Relaxed structures: CdBi2PbO6

In CdBi2PbO6, one O atom in 24 (site 1 of 2) was replaced by P or S. All runs used one cell of 40 atoms, in which the atoms and the lattice relaxed.

CdBi2PbO6 (R3), relaxed in r2SCAN+rVV10:
{"group": "R3", "cell": {"a": 5.953, "c": 14.614}, "sites": [["Bi", "3a", 0, 0, 0.2851], ["Bi", "3a", 0, 0, 0.7846], ["Cd", "3a", 0, 0, 0.5116], ["O", "9b", 0.0807, 0.6937, 0.5599], ["O", "9b", 0.0827, 0.3639, 0.0596], ["Pb", "3a", 0, 0, 0.0022]]}

CdBi2PbO6 (R3), relaxed in HISS:
{"group": "R3", "cell": {"a": 5.944, "c": 14.945}, "sites": [["Bi", "3a", 0, 0, 0.2926], ["Bi", "3a", 0, 0, 0.7926], ["Cd", "3a", 0, 0, 0.511], ["O", "9b", 0.0942, 0.7073, 0.5593], ["O", "9b", 0.0965, 0.3604, 0.056], ["Pb", "3a", 0, 0, 0]]}

P substituting for O (site 1 of 2) in CdBi2PbO6 (R3), 1 in 24, spin-polarized, relaxed in HSE06:
40
Lattice="-6.4082 -3.5995 5.3936 -5.7522 3.2289 -4.8692 0.0034 -7.0008 -5.2478" pbc="T T T"
Cd -2.971 -5.294 -7.465
Cd -9.058 -5.538 -7.252
Cd -5.87 -0.192 -7.249
O -4.994 -5.839 -6.736
O -4.385 -1.786 -6.732
O -8.159 -3.651 -6.517
Bi -6.04 -3.768 -5.554
Pb -2.935 -1.97 -5.061
O -0.361 -5.228 -4.377
O -4.113 -7.588 -4.252
O -6.617 -5.367 -4.253
O -4.152 -3.385 -4.136
O -7.157 -2.536 -4.033
O -10.23 -7.852 -3.909
O -7.015 1.833 -3.889
O -10.277 -3.559 -3.683
Bi -2.841 -5.367 -3.289
Bi -6.006 0.065 -2.995
Bi -9.322 -5.322 -2.881
Cd -6.528 -3.276 -2.063
P -5.027 -5.238 -1.821
O -2.117 -4.099 -1.731
O -5.286 -9.385 -1.574
O -7.494 -0.021 -1.485
O -8.398 -4.175 -1.327
O -5.333 -1.667 -1.228
O -8.503 -7.082 -1.119
O -11.405 -2 -0.924
Bi -3.201 -1.853 -0.503
Bi -6.463 -7.213 -0.354
Bi -9.319 -2.094 -0.22
Pb -3.285 -5.334 0.028
Pb -6.094 -0.214 0.211
Pb -12.131 -0.45 0.454
O -3.568 -3.358 0.931
O -7.369 -5.97 1.133
O -9.683 -3.648 1.186
O -7.275 -1.62 1.3
Bi -6.345 -3.407 2.136
O -7.817 -3.394 3.686

P substituting for O (site 1 of 2) in CdBi2PbO6 (R3), 1 in 24, spin-polarized, relaxed in PBEsol:
40
Lattice="-6.2027 -3.5732 5.1963 -5.8523 3.3822 -4.9114 0.01 -6.8376 -4.9735" pbc="T T T"
Cd -2.963 -5.162 -7.256
Cd -9.013 -5.21 -7.163
Cd -5.865 -0.038 -7.17
O -4.471 -1.683 -6.55
O -5.032 -5.495 -6.466
O -8.126 -3.307 -6.493
Bi -5.936 -3.509 -5.538
Pb -5.835 3.273 -4.952
Pb -2.929 -1.751 -4.899
Pb -6.011 -6.902 -4.818
O -4.025 -7.278 -4.052
O -3.456 0.198 -4.09
O -0.492 -5.1 -4.031
O -6.651 -5.026 -4.032
O -4.207 -3.175 -3.98
O -7.166 1.876 -4.029
O -7.097 -2.117 -3.919
O -10.112 -7.414 -3.794
O -10.274 -3.486 -3.763
Bi -2.841 -5.217 -3.228
Bi -6.007 0.044 -3.06
Bi -9.142 -5.266 -2.948
Cd -6.366 -3.214 -2.149
P -4.983 -5.142 -1.674
O -1.5 0.121 -1.66
O -2.076 -3.897 -1.567
O -7.55 0.086 -1.51
O -5.206 -9.066 -1.394
O -5.297 -1.447 -1.425
O -8.301 -3.927 -1.331
O -11.246 -1.67 -1.303
O -8.328 -6.85 -1.205
Bi -3.068 -1.831 -0.624
Bi -6.233 -7.133 -0.367
Bi -9.063 -1.869 -0.414
Pb -3.15 -5.255 0.11
O -3.664 -3.236 0.972
O -7.164 -5.721 1.147
O -7.263 -1.571 1.115
Bi -6.143 -3.483 1.953

P substituting for O (site 1 of 2) in CdBi2PbO6 (R3), 1 in 24, spin-polarized, relaxed in r2SCAN:
40
Lattice="-6.3003 -3.6325 5.2332 -5.8558 3.3361 -4.9109 -0.0346 -6.8857 -5.0173" pbc="T T T"
Cd -3.024 -5.21 -7.299
Cd -9.108 -5.332 -7.183
Cd -5.95 -0.097 -7.195
O -4.478 -1.7 -6.594
O -5.089 -5.624 -6.533
O -8.227 -3.418 -6.498
Bi -6.026 -3.594 -5.566
Pb -6.12 -7.008 -4.858
Pb -2.97 -1.831 -4.934
Pb -5.841 3.217 -4.941
O -4.137 -7.385 -4.086
O -6.712 -5.109 -4.127
O -0.46 -5.136 -4.092
O -3.364 0.13 -4.112
O -4.289 -3.216 -4.026
O -7.178 -2.245 -3.979
O -7.179 1.849 -3.988
O -10.258 -7.614 -3.817
O -10.344 -3.53 -3.723
Bi -2.917 -5.281 -3.222
Bi -6.038 0.03 -3.048
Bi -9.298 -5.3 -2.947
Cd -6.476 -3.264 -2.163
P -5.054 -5.19 -1.658
O -1.443 0.168 -1.669
O -2.157 -3.967 -1.611
O -7.555 0.041 -1.531
O -5.273 -9.241 -1.433
O -8.397 -4.068 -1.361
O -5.352 -1.541 -1.376
O -8.46 -7.005 -1.146
O -11.348 -1.889 -1.14
Bi -3.144 -1.848 -0.598
Bi -6.395 -7.214 -0.362
Bi -9.244 -2 -0.391
Pb -3.23 -5.303 0.11
O -3.653 -3.272 0.942
O -7.306 -5.878 1.137
O -7.268 -1.599 1.212
Bi -6.246 -3.434 1.985

P substituting for O (site 1 of 2) in CdBi2PbO6 (R3), 1 in 24, spin-polarized, relaxed in r2SCAN+rVV10:
40
Lattice="-6.1826 -3.6141 5.0936 -5.8565 3.3601 -4.8842 -0.0552 -6.8839 -4.9285" pbc="T T T"
Cd -3.017 -5.209 -7.195
Cd -9.048 -5.282 -7.139
Cd -5.937 -0.074 -7.094
O -5.09 -5.608 -6.456
O -8.184 -3.356 -6.491
O -4.496 -1.684 -6.48
Bi -6 -3.552 -5.586
Pb -5.833 3.231 -4.898
Pb -6.088 -6.955 -4.805
Pb -2.976 -1.81 -4.847
O -6.727 -5.049 -4.103
O -3.381 0.151 -4.052
O -4.107 -7.345 -4.048
O -0.466 -5.157 -3.957
O -4.326 -3.185 -3.954
O -7.133 -2.169 -3.989
O -7.169 1.84 -3.985
O -10.161 -7.589 -3.838
O -10.265 -3.521 -3.748
Bi -2.915 -5.259 -3.237
Bi -5.997 0.025 -3.085
Bi -9.191 -5.289 -3.003
Cd -6.367 -3.253 -2.237
P -5.026 -5.194 -1.639
O -2.159 -3.942 -1.598
O -7.522 0.052 -1.552
O -1.46 0.146 -1.619
O -5.216 -9.214 -1.447
O -8.295 -4.056 -1.42
O -5.311 -1.508 -1.413
O -11.217 -1.812 -1.279
O -8.372 -6.981 -1.184
Bi -3.112 -1.831 -0.664
Bi -9.105 -1.964 -0.498
Bi -6.307 -7.226 -0.406
Pb -3.186 -5.275 0.092
O -3.655 -3.245 0.911
O -7.21 -5.86 1.091
O -7.204 -1.578 1.141
Bi -6.136 -3.447 1.867

P substituting for O (site 1 of 2) in CdBi2PbO6 (R3), 1 in 24, spin-polarized, relaxed in HISS:
40
Lattice="-6.4437 -3.6057 5.3566 -5.7324 3.1793 -4.8113 -0.0189 -6.9924 -5.2246" pbc="T T T"
Cd -3.031 -5.321 -7.402
Cd -5.839 -0.228 -7.188
O -5.028 -5.937 -6.721
O -4.337 -1.785 -6.664
O -8.199 -3.788 -6.31
Bi -6.227 -3.808 -5.55
Pb -2.905 -1.959 -5.038
O -4.18 -7.623 -4.244
O -6.631 -5.409 -4.247
O -3.98 -3.347 -3.97
O -7.201 -2.604 -3.991
O -10.29 -7.909 -3.888
O -6.987 1.826 -3.803
O -10.251 -3.544 -3.581
Bi -2.903 -5.168 -3.359
Bi -6.054 0.045 -3.002
Bi -9.368 -5.335 -2.873
Cd -3.373 -8.75 -2.391
Cd -6.571 -3.311 -2.031
P -5.005 -5.227 -1.829
O -2.062 -4.167 -1.734
O -7.489 -0.047 -1.481
O -8.378 -4.284 -1.322
O -5.372 -1.759 -1.155
O -8.562 -7.173 -1.057
O -11.453 -2.082 -0.828
Bi -3.267 -1.849 -0.514
Bi -6.54 -7.227 -0.395
Bi -9.383 -2.107 -0.207
Pb -3.336 -5.342 0.029
Pb -6.113 -0.247 0.2
Pb -12.164 -0.498 0.48
O -3.526 -3.373 0.887
O -6.73 -8.813 0.972
O -7.397 -6.014 1.103
O -9.646 -3.667 1.171
O -7.286 -1.602 1.312
Bi -6.41 -3.389 2.108
O -5.303 -2.451 3.619
O -7.831 -3.369 3.669

S substituting for O (site 1 of 2) in CdBi2PbO6 (R3), 1 in 24, relaxed in PBEsol:
40
Lattice="-5.9924 -3.4973 5.0668 -6.0059 3.5499 -5.0456 0.0391 -6.8208 -4.9014" pbc="T T T"
Cd -8.983 -5.05 -7.262
Cd -2.897 -5.063 -7.282
Cd -5.97 0.087 -7.251
O -8.335 -3.047 -6.601
O -4.564 -1.493 -6.584
O -4.969 -5.338 -6.474
Bi -5.916 -3.338 -5.725
Pb -5.97 3.441 -5.05
Pb -5.924 -6.723 -4.874
Pb -8.976 -1.645 -4.901
O -6.668 -4.836 -4.162
O -4.352 -3.049 -4.156
O -7.33 2.03 -4.167
O -7.037 -1.887 -4.093
O -3.518 0.287 -4.136
O -10.022 -7.231 -3.953
O -3.984 -7.202 -4.029
O -10.27 -3.186 -4.01
O -0.543 -5.172 -3.818
Bi -2.803 -5.182 -3.174
Bi -5.977 0.182 -3.187
Bi -9 -5.091 -3.128
Cd -6.173 -3.102 -2.449
O -11.267 -1.419 -1.607
O -5.254 -1.264 -1.608
O -1.591 0.141 -1.576
O -7.544 0.244 -1.632
O -8.235 -6.553 -1.492
S -4.922 -4.946 -1.519
O -2.035 -3.865 -1.493
O -8.128 -3.732 -1.538
O -5.015 -9.06 -1.428
Bi -3.012 -1.751 -0.659
Bi -8.926 -1.676 -0.625
Bi -6.111 -7.06 -0.427
Pb -8.97 -5.125 0.092
O -7.249 -1.417 0.896
O -3.619 -3.264 0.975
O -7.117 -5.67 1.083
Bi -5.982 -3.508 1.872

S substituting for O (site 1 of 2) in CdBi2PbO6 (R3), 1 in 24, relaxed in r2SCAN:
40
Lattice="-5.9273 -3.4437 5.0652 -6.2562 3.7518 -5.2402 0.1054 -6.7346 -4.8338" pbc="T T T"
Cd -6.095 0.241 -7.38
Cd -2.897 -4.947 -7.306
Cd -9.1 -4.807 -7.331
O -8.6 -2.751 -6.753
O -4.672 -1.315 -6.705
O -4.976 -5.086 -6.492
Bi -5.967 -3.193 -5.828
Pb -9.118 -1.379 -5.029
Pb -5.898 -6.511 -4.939
O -7.646 2.35 -4.408
O -4.471 -2.836 -4.309
O -6.664 -4.647 -4.218
O -10.551 -2.836 -4.232
O -3.64 0.426 -4.248
O -7.24 -1.669 -4.115
O -4.027 -7.068 -4.041
O -10.161 -6.923 -4.031
O -0.508 -5.057 -3.777
Bi -6.158 0.303 -3.312
Bi -9.063 -4.955 -3.213
Bi -2.757 -5.103 -3.089
Cd -6.21 -2.992 -2.573
O -11.554 -1.125 -1.839
O -5.399 -1.058 -1.815
O -7.655 0.486 -1.752
O -8.309 -6.292 -1.669
O -8.164 -3.51 -1.589
O -1.639 0.213 -1.615
S -4.878 -4.697 -1.43
O -1.922 -3.82 -1.41
O -4.908 -8.902 -1.305
Bi -9.005 -1.508 -0.735
Bi -2.998 -1.714 -0.624
Bi -6.007 -6.887 -0.388
Pb -12.125 0.227 -0.171
Pb -8.96 -4.913 -0.014
O -7.406 -1.2 0.704
O -7.174 -5.495 1.042
O -3.508 -3.217 1.03
Bi -5.991 -3.484 1.899

S substituting for O (site 1 of 2) in CdBi2PbO6 (R3), 1 in 24, relaxed in r2SCAN+rVV10:
40
Lattice="-5.8957 -3.4424 4.9695 -6.1553 3.6917 -5.1033 0.0868 -6.7797 -4.798" pbc="T T T"
Cd -2.86 -4.993 -7.195
Cd -8.999 -4.872 -7.224
Cd -6.031 0.192 -7.223
O -8.486 -2.828 -6.623
O -4.619 -1.38 -6.562
O -4.94 -5.165 -6.407
Bi -5.923 -3.224 -5.763
Pb -6.111 3.587 -5.088
Pb -5.867 -6.563 -4.856
Pb -9.036 -1.449 -4.915
O -7.528 2.221 -4.265
O -4.425 -2.917 -4.21
O -6.649 -4.7 -4.15
O -10.412 -2.953 -4.119
O -7.127 -1.713 -4.076
O -3.567 0.367 -4.143
O -10.05 -7.062 -3.982
O -3.979 -7.125 -3.99
O -0.502 -5.141 -3.706
Bi -6.047 0.286 -3.265
Bi -8.967 -4.978 -3.201
Bi -2.747 -5.121 -3.109
Cd -6.141 -2.998 -2.514
O -11.383 -1.198 -1.769
O -5.3 -1.091 -1.743
O -7.571 0.419 -1.697
O -8.214 -6.352 -1.636
O -8.106 -3.581 -1.611
O -1.639 0.164 -1.534
O -4.905 -8.972 -1.374
S -4.883 -4.778 -1.443
O -1.957 -3.832 -1.425
Bi -2.986 -1.688 -0.68
Bi -8.922 -1.535 -0.734
Bi -6.006 -6.947 -0.438
Pb -8.894 -4.971 -0.001
O -7.303 -1.256 0.741
O -7.114 -5.603 1.032
O -3.567 -3.251 1.022
Bi -5.892 -3.476 1.809

S substituting for O (site 1 of 2) in CdBi2PbO6 (R3), 1 in 24, relaxed in HISS:
40
Lattice="-5.9721 -3.4607 5.1966 -6.3628 3.8567 -5.3862 0.1526 -6.5571 -4.7624" pbc="T T T"
Cd -6.17 0.401 -7.442
O -8.761 -2.578 -6.781
O -4.666 -1.02 -6.809
O -4.968 -4.902 -6.43
Bi -5.965 -3.103 -5.823
Pb -9.174 -1.216 -5.097
O -4.503 -2.59 -4.413
O -6.601 -4.46 -4.268
O -10.666 -2.483 -4.279
O -7.41 -1.546 -4.068
O -4.128 -6.922 -4.033
O -10.373 -6.615 -3.875
O -0.407 -4.81 -3.803
Bi -6.309 0.296 -3.355
Bi -9.25 -4.88 -3.145
Bi -2.739 -5.061 -2.944
Cd -6.288 -2.976 -2.567
Cd -3.089 1.795 -2.512
Cd -9.339 1.899 -2.484
O -5.565 -0.996 -1.896
O -7.705 0.606 -1.831
O -1.588 0.417 -1.71
O -8.492 -6.107 -1.612
S -4.794 -4.549 -1.41
O -8.137 -3.342 -1.383
O -1.85 -3.836 -1.314
O -4.783 -8.637 -0.881
Bi -9.066 -1.529 -0.683
Bi -3.034 -1.718 -0.499
Bi -5.878 -6.861 -0.232
Pb -6.065 0.232 -0.181
Pb -12.265 0.341 -0.205
Pb -9.021 -4.783 0.032
O -7.524 -1.032 0.644
O -1.445 -1.187 0.805
O -9.615 -2.908 0.857
O -3.342 -3.157 1.063
O -7.326 -5.214 1.194
Bi -6.201 -3.553 1.975
O -5.476 -4.805 3.514
